Relaxed structures: VPO4F

One point defect at a time was put into VPO4F: P vacancy; V vacancy. The perfect cell has 28 atoms. Its lattice was held, and the atoms relaxed.

VPO4F (C2/c), spin-polarized, relaxed in r2SCAN:
{"group": "C2/c", "cell": {"a": 7.171, "b": 7.166, "c": 7.148, "beta": 118.08}, "sites": [["F", "4e", 0, 0.3337, 0.75], ["O", "8f", 0.1039, 0.2518, 0.1531], ["O", "8f", 0.1712, 0.0065, 0.4256], ["P", "4e", 0, 0.122, 0.25], ["V", "4c", 0.25, 0.25, 0]]}

VPO4F (C2/c), spin-polarized, relaxed in r2SCAN+D3(BJ):
{"group": "C2/c", "cell": {"a": 7.177, "b": 7.06, "c": 7.126, "beta": 118.23}, "sites": [["F", "4e", 0, 0.3354, 0.75], ["O", "8f", 0.1066, 0.2577, 0.1555], ["O", "8f", 0.1692, 0.0095, 0.4287], ["P", "4e", 0, 0.1267, 0.25], ["V", "4c", 0.25, 0.25, 0]]}

A neutral P vacancy in VPO4F (C2/c), 28-atom cell, spin-polarized, relaxed in r2SCAN:
27
Lattice="7.1706 0 -0.0259 0 -7.1661 0 -0.243 3.583 -6.3055" pbc="T T T"
O 5.5 -3.583 -5.839
O 1.833 -0.036 -5.811
O 0.027 1.774 -5.377
O 3.508 -1.844 -5.336
F 6.037 -1.255 -4.765
P 2.48 -0.907 -4.757
F 2.561 2.328 -4.726
P 6.119 2.676 -4.734
O 5.091 1.739 -4.155
O 1.401 -1.809 -4.088
O 6.766 -3.619 -3.679
O 3.099 0 -3.652
V 3.275 -5.43 -3.054
V 7.043 -1.549 -3.131
O 0.034 -0.025 -2.835
O 3.856 -3.641 -2.71
O 1.963 -5.278 -2.244
O 5.489 -1.833 -2.162
F 4.421 -5.978 -1.593
P 4.421 -2.775 -1.593
F 0.836 -2.215 -1.58
O 3.353 -1.833 -1.023
O 6.879 -5.278 -0.941
O 4.985 -3.641 -0.475
O 1.637 -0.025 -0.324
V 5.567 -5.43 -0.131
V 1.799 -1.549 -0.054

A neutral P vacancy in VPO4F (C2/c), 28-atom cell, spin-polarized, relaxed in PBEsol:
27
Lattice="7.1613 0 -0.0477 0 -7.2222 0 -0.2235 3.6111 -6.3157" pbc="T T T"
O 5.47 -3.594 -5.845
O 1.821 0.001 -5.821
O 3.515 -1.835 -5.378
O 0.033 1.821 -5.394
F 6.041 -1.274 -4.791
P 2.493 -0.887 -4.79
P 6.123 -4.498 -4.743
F 2.576 2.337 -4.742
O 5.102 1.776 -4.155
O 1.423 -1.79 -4.091
O 6.795 -3.61 -3.713
O 3.146 0.017 -3.688
V 7.047 -1.576 -3.163
V 3.288 1.741 -3.077
O 0.015 -0.042 -2.836
O 3.834 -3.688 -2.722
O 1.958 -5.357 -2.275
O 5.485 -1.874 -2.196
F 4.42 -6.018 -1.609
P 4.42 -2.818 -1.609
F 0.839 -2.228 -1.585
O 3.354 -1.874 -1.022
O 6.882 -5.357 -0.942
O 5.006 -3.688 -0.496
O 1.664 -0.042 -0.334
V 5.552 -5.481 -0.14
V 1.793 -1.576 -0.055

A neutral P vacancy in VPO4F (C2/c), 28-atom cell, spin-polarized, relaxed in r2SCAN+D3(BJ):
27
Lattice="7.1768 0 -0.0274 0 -7.0597 0 -0.2418 3.5299 -6.2778" pbc="T T T"
O 5.532 -3.549 -5.828
O 1.857 -0.06 -5.808
O 3.524 -1.858 -5.303
O 0.036 1.702 -5.339
F 6.048 -1.223 -4.747
P 2.484 -0.927 -4.739
F 2.56 2.307 -4.704
P 6.125 2.603 -4.712
O 1.396 -1.828 -4.085
O 5.084 1.672 -4.148
O 6.752 -3.59 -3.643
O 3.076 -0.019 -3.623
V -0.12 -1.522 -3.093
V 3.274 -5.341 -3.036
O 0.082 0 -2.838
O 3.882 -3.562 -2.714
O 1.975 -5.169 -2.21
O 5.503 -1.756 -2.14
F 4.425 -5.897 -1.587
P 4.425 -2.694 -1.587
F 0.837 -2.199 -1.573
O 6.875 -5.169 -0.963
O 3.347 -1.756 -1.033
O 4.968 -3.562 -0.459
O 1.591 0 -0.308
V 5.576 -5.341 -0.137
V 1.793 -1.522 -0.052

A neutral V vacancy in VPO4F (C2/c), 28-atom cell, spin-polarized, relaxed in r2SCAN:
{"group": "P-1", "cell": {"a": 7.166, "b": 7.171, "c": 7.256, "alpha": 91.74, "beta": 119.59, "gamma": 90.0}, "sites": [["F", "2i", 0.0414, 0.3544, 0.7274], ["F", "2i", 0.4693, 0.1265, 0.2296], ["O", "2i", 0.0778, 0.2251, 0.1017], ["O", "2i", 0.0932, 0.7034, 0.6825], ["O", "2i", 0.1638, 0.0072, 0.8668], ["O", "2i", 0.206, 0.059, 0.4511], ["O", "2i", 0.2781, 0.4551, 0.5729], ["O", "2i", 0.3588, 0.466, 0.117], ["O", "2i", 0.3892, 0.7341, 0.3497], ["O", "2i", 0.4392, 0.2514, 0.8821], ["P", "2i", 0.0228, 0.137, 0.2658], ["P", "2i", 0.4946, 0.3709, 0.7417], ["V", "1g", 0, 0.5, 0.5], ["V", "2i", 0.272, 0.2226, 0.0105]]}

A neutral V vacancy in VPO4F (C2/c), 28-atom cell, spin-polarized, relaxed in PBEsol:
{"group": "P-1", "cell": {"a": 7.161, "b": 7.222, "c": 7.279, "alpha": 119.74, "beta": 91.43, "gamma": 90.0}, "sites": [["F", "2i", 0.1245, 0.465, 0.2269], ["F", "2i", 0.3549, 0.0426, 0.7284], ["O", "2i", 0.0083, 0.1577, 0.866], ["O", "2i", 0.0595, 0.2126, 0.4509], ["O", "2i", 0.2301, 0.0787, 0.1011], ["O", "2i", 0.2495, 0.436, 0.8802], ["O", "2i", 0.2686, 0.6084, 0.6483], ["O", "2i", 0.2955, 0.9101, 0.3199], ["O", "2i", 0.4581, 0.2762, 0.5739], ["O", "2i", 0.4654, 0.3614, 0.1146], ["P", "2i", 0.1382, 0.0268, 0.2656], ["P", "2i", 0.3714, 0.4931, 0.7409], ["V", "1f", 0.5, 0, 0.5], ["V", "2i", 0.2238, 0.2702, 0.0081]]}

A neutral V vacancy in VPO4F (C2/c), 28-atom cell, spin-polarized, relaxed in r2SCAN+D3(BJ):
{"group": "P-1", "cell": {"a": 7.06, "b": 7.177, "c": 7.206, "alpha": 91.73, "beta": 119.33, "gamma": 90.0}, "sites": [["F", "2i", 0.2386, 0.8746, 0.7677], ["F", "2i", 0.3127, 0.6442, 0.2711], ["O", "2i", 0.0261, 0.2184, 0.0982], ["O", "2i", 0.0332, 0.262, 0.6512], ["O", "2i", 0.2319, 0.5355, 0.8777], ["O", "2i", 0.2493, 0.0599, 0.4541], ["O", "2i", 0.289, 0.4517, 0.5692], ["O", "2i", 0.3075, 0.9911, 0.1375], ["O", "2i", 0.4154, 0.2969, 0.3171], ["O", "2i", 0.4413, 0.2556, 0.8871], ["P", "2i", 0.241, 0.37, 0.7406], ["P", "2i", 0.2487, 0.1352, 0.2672], ["V", "1h", 0.5, 0.5, 0.5], ["V", "2i", 0.261, 0.7777, 0.9877]]}
